Relaxed structures: SrCa2PbTeSe3

In SrCa2PbTeSe3, every Ca atom was replaced by Zn, Cd or Ba. Each began in the structure of SrCa2PbTeSe3, and the atoms and the lattice relaxed within its symmetry.

SrCa2PbTeSe3 (Pm), relaxed in HSE06 (our DFT code):
{"group": "Pm", "cell": {"a": 7.582, "b": 4.373, "c": 7.618, "beta": 109.27}, "sites": [["Ca", "1a", 0.4861, 0, 0.4877], ["Ca", "1b", 0.0066, 0.5, 0.496], ["Pb", "1b", 0.5008, 0.5, 0.0021], ["Se", "1a", 0.2458, 0, 0.7372], ["Se", "1a", 0.7525, 0, 0.2606], ["Se", "1b", 0.2523, 0.5, 0.2652], ["Sr", "1a", 0.0133, 0, 0.0121], ["Te", "1b", 0.7426, 0.5, 0.739]]}

SrCa2PbTeSe3 (Pm), relaxed in LDA (VASP):
{"group": "Pm", "cell": {"a": 7.407, "b": 4.275, "c": 7.457, "beta": 109.25}, "sites": [["Ca", "1a", 0.4864, 0, 0.4874], ["Ca", "1b", 0.0063, 0.5, 0.4957], ["Pb", "1b", 0.4992, 0.5, 0.003], ["Se", "1a", 0.2451, 0, 0.7355], ["Se", "1a", 0.7537, 0, 0.2626], ["Se", "1b", 0.253, 0.5, 0.2664], ["Sr", "1a", 0.0136, 0, 0.012], ["Te", "1b", 0.7428, 0.5, 0.7374]]}

SrCa2PbTeSe3 (Pm), relaxed in vdW-DF3-opt1 (Quantum ESPRESSO):
{"group": "Pm", "cell": {"a": 7.494, "b": 4.326, "c": 7.545, "beta": 109.25}, "sites": [["Ca", "1a", 0.4864, 0, 0.4875], ["Ca", "1b", 0.0063, 0.5, 0.4957], ["Pb", "1b", 0.4995, 0.5, 0.0028], ["Se", "1a", 0.2444, 0, 0.7352], ["Se", "1a", 0.7542, 0, 0.2629], ["Se", "1b", 0.2525, 0.5, 0.2662], ["Sr", "1a", 0.0135, 0, 0.0121], ["Te", "1b", 0.743, 0.5, 0.7376]]}

SrCa2PbTeSe3 (Pm), relaxed in optB88-vdW (CP2K):
{"group": "Pm", "cell": {"a": 7.61, "b": 4.393, "c": 7.662, "beta": 109.31}, "sites": [["Ca", "1a", 0.4872, 0, 0.489], ["Ca", "1b", 0.0062, 0.5, 0.496], ["Pb", "1b", 0.5002, 0.5, 0.0024], ["Se", "1a", 0.242, 0, 0.7328], ["Se", "1a", 0.7566, 0, 0.265], ["Se", "1b", 0.2512, 0.5, 0.267], ["Sr", "1a", 0.0127, 0, 0.0115], ["Te", "1b", 0.744, 0.5, 0.7362]]}

SrZn2PbTeSe3 (Pm), relaxed in PBEsol (our DFT code):
{"group": "Pm", "cell": {"a": 7.159, "b": 4.255, "c": 7.34, "beta": 90.12}, "sites": [["Pb", "1b", 0.0327, 0.5, 0.4568], ["Se", "1a", 0.2309, 0, 0.6277], ["Se", "1a", 0.6928, 0, 0.2858], ["Se", "1b", 0.2307, 0.5, 0.128], ["Sr", "1a", 0.999, 0, 0.9682], ["Te", "1b", 0.6863, 0.5, 0.7912], ["Zn", "1a", 0.5651, 0, 0.5994], ["Zn", "1b", 0.5624, 0.5, 0.1429]]}

SrZn2PbTeSe3 (Pm), relaxed in r2SCAN (our DFT code):
{"group": "Pm", "cell": {"a": 7.261, "b": 4.293, "c": 7.411, "beta": 90.02}, "sites": [["Pb", "1b", 0.9609, 0.5, 0.4578], ["Se", "1a", 0.3122, 0, 0.2846], ["Se", "1a", 0.766, 0, 0.6265], ["Se", "1b", 0.7702, 0.5, 0.1289], ["Sr", "1a", 0.0005, 0, 0.9675], ["Te", "1b", 0.3145, 0.5, 0.7924], ["Zn", "1a", 0.4341, 0, 0.5994], ["Zn", "1b", 0.4415, 0.5, 0.1431]]}

SrZn2PbTeSe3 (Pm), relaxed in LDA (VASP):
{"group": "Pm", "cell": {"a": 7.095, "b": 4.21, "c": 7.257, "beta": 90.14}, "sites": [["Pb", "1b", 0.0317, 0.5, 0.4561], ["Se", "1a", 0.2306, 0, 0.6291], ["Se", "1a", 0.6933, 0, 0.2864], ["Se", "1b", 0.2323, 0.5, 0.1266], ["Sr", "1a", 0.9969, 0, 0.9692], ["Te", "1b", 0.6862, 0.5, 0.7904], ["Zn", "1a", 0.5648, 0, 0.5999], ["Zn", "1b", 0.5641, 0.5, 0.1424]]}

SrZn2PbTeSe3 (Pm), relaxed in vdW-DF3-opt1 (Quantum ESPRESSO):
{"group": "Pm", "cell": {"a": 7.178, "b": 4.264, "c": 7.349, "beta": 90.18}, "sites": [["Pb", "1b", 0.0327, 0.5, 0.457], ["Se", "1a", 0.2308, 0, 0.6292], ["Se", "1a", 0.6938, 0, 0.2856], ["Se", "1b", 0.2304, 0.5, 0.1272], ["Sr", "1a", 0.9982, 0, 0.9686], ["Te", "1b", 0.6877, 0.5, 0.7911], ["Zn", "1a", 0.5645, 0, 0.5988], ["Zn", "1b", 0.5619, 0.5, 0.1426]]}

SrCd2PbTeSe3 (Pm), relaxed in PBEsol (our DFT code):
{"group": "Pm", "cell": {"a": 7.276, "b": 4.421, "c": 7.673, "beta": 90.07}, "sites": [["Cd", "1a", 0.5621, 0, 0.6001], ["Cd", "1b", 0.5643, 0.5, 0.1414], ["Pb", "1b", 0.0239, 0.5, 0.4562], ["Se", "1a", 0.2079, 0, 0.622], ["Se", "1a", 0.7169, 0, 0.2851], ["Se", "1b", 0.2116, 0.5, 0.1355], ["Sr", "1a", 0.0066, 0, 0.9673], ["Te", "1b", 0.7068, 0.5, 0.7925]]}

SrCd2PbTeSe3 (Pm), relaxed in r2SCAN (our DFT code):
{"group": "Pm", "cell": {"a": 7.393, "b": 4.468, "c": 7.746, "beta": 90.01}, "sites": [["Cd", "1a", 0.5633, 0, 0.6001], ["Cd", "1b", 0.5606, 0.5, 0.1426], ["Pb", "1b", 0.0298, 0.5, 0.4568], ["Se", "1a", 0.2113, 0, 0.6208], ["Se", "1a", 0.7124, 0, 0.2835], ["Se", "1b", 0.2107, 0.5, 0.1356], ["Sr", "1a", 0.0069, 0, 0.9663], ["Te", "1b", 0.705, 0.5, 0.7944]]}

SrCd2PbTeSe3 (Pm), relaxed in LDA (VASP):
{"group": "Pm", "cell": {"a": 7.2, "b": 4.379, "c": 7.598, "beta": 90.09}, "sites": [["Cd", "1a", 0.5617, 0, 0.6004], ["Cd", "1b", 0.5664, 0.5, 0.1407], ["Pb", "1b", 0.0225, 0.5, 0.4557], ["Se", "1a", 0.2068, 0, 0.623], ["Se", "1a", 0.7184, 0, 0.2858], ["Se", "1b", 0.2126, 0.5, 0.1349], ["Sr", "1a", 0.0046, 0, 0.9681], ["Te", "1b", 0.707, 0.5, 0.7915]]}

SrCd2PbTeSe3 (Pm), relaxed in vdW-DF3-opt1 (Quantum ESPRESSO):
{"group": "Pm", "cell": {"a": 7.314, "b": 4.434, "c": 7.688, "beta": 90.17}, "sites": [["Cd", "1a", 0.5613, 0, 0.5993], ["Cd", "1b", 0.5633, 0.5, 0.1413], ["Pb", "1b", 0.0244, 0.5, 0.4564], ["Se", "1a", 0.2077, 0, 0.6238], ["Se", "1a", 0.7186, 0, 0.2847], ["Se", "1b", 0.2107, 0.5, 0.1345], ["Sr", "1a", 0.0054, 0, 0.9675], ["Te", "1b", 0.7085, 0.5, 0.7925]]}

SrBa2PbTeSe3 (Pm), relaxed in PBEsol (our DFT code):
{"group": "Pm", "cell": {"a": 7.882, "b": 4.56, "c": 7.922, "beta": 109.37}, "sites": [["Ba", "1a", 0.485, 0, 0.4897], ["Ba", "1b", 0.4961, 0.5, 0.0035], ["Pb", "1b", 0.0017, 0.5, 0.4966], ["Se", "1a", 0.2388, 0, 0.748], ["Se", "1a", 0.7632, 0, 0.2558], ["Se", "1b", 0.2382, 0.5, 0.2423], ["Sr", "1a", 0.0103, 0, 0.0131], ["Te", "1b", 0.7666, 0.5, 0.7509]]}

SrBa2PbTeSe3 (Pm), relaxed in r2SCAN (our DFT code):
{"group": "Pm", "cell": {"a": 8.0, "b": 4.627, "c": 8.033, "beta": 109.36}, "sites": [["Ba", "1a", 0.4845, 0, 0.4893], ["Ba", "1b", 0.4963, 0.5, 0.0035], ["Pb", "1b", 0.0004, 0.5, 0.4976], ["Se", "1a", 0.2388, 0, 0.7482], ["Se", "1a", 0.7641, 0, 0.256], ["Se", "1b", 0.2381, 0.5, 0.2417], ["Sr", "1a", 0.0108, 0, 0.013], ["Te", "1b", 0.7671, 0.5, 0.7506]]}

SrBa2PbTeSe3 (Pm), relaxed in LDA (VASP):
{"group": "Pm", "cell": {"a": 7.807, "b": 4.516, "c": 7.849, "beta": 109.35}, "sites": [["Ba", "1a", 0.4847, 0, 0.4895], ["Ba", "1b", 0.4963, 0.5, 0.0037], ["Pb", "1b", 0.0023, 0.5, 0.4965], ["Se", "1a", 0.2387, 0, 0.7483], ["Se", "1a", 0.7633, 0, 0.2558], ["Se", "1b", 0.2378, 0.5, 0.2421], ["Sr", "1a", 0.0102, 0, 0.0131], ["Te", "1b", 0.7667, 0.5, 0.7511]]}

SrBa2PbTeSe3 (Pm), relaxed in vdW-DF3-opt1 (Quantum ESPRESSO):
{"group": "Pm", "cell": {"a": 7.907, "b": 4.576, "c": 7.948, "beta": 109.37}, "sites": [["Ba", "1a", 0.4849, 0, 0.4896], ["Ba", "1b", 0.4963, 0.5, 0.0036], ["Pb", "1b", 0.0018, 0.5, 0.4966], ["Se", "1a", 0.2384, 0, 0.7486], ["Se", "1a", 0.7637, 0, 0.2554], ["Se", "1b", 0.2373, 0.5, 0.2415], ["Sr", "1a", 0.0104, 0, 0.0131], ["Te", "1b", 0.7672, 0.5, 0.7515]]}

SrBa2PbTeSe3 (Pm), relaxed in optB88-vdW (CP2K):
{"group": "Pm", "cell": {"a": 8.04, "b": 4.657, "c": 8.085, "beta": 109.43}, "sites": [["Ba", "1a", 0.4855, 0, 0.4901], ["Ba", "1b", 0.4963, 0.5, 0.0035], ["Pb", "1b", 0.001, 0.5, 0.4972], ["Se", "1a", 0.24, 0, 0.7507], ["Se", "1a", 0.7624, 0, 0.2531], ["Se", "1b", 0.2378, 0.5, 0.2402], ["Sr", "1a", 0.0099, 0, 0.012], ["Te", "1b", 0.7671, 0.5, 0.7532]]}
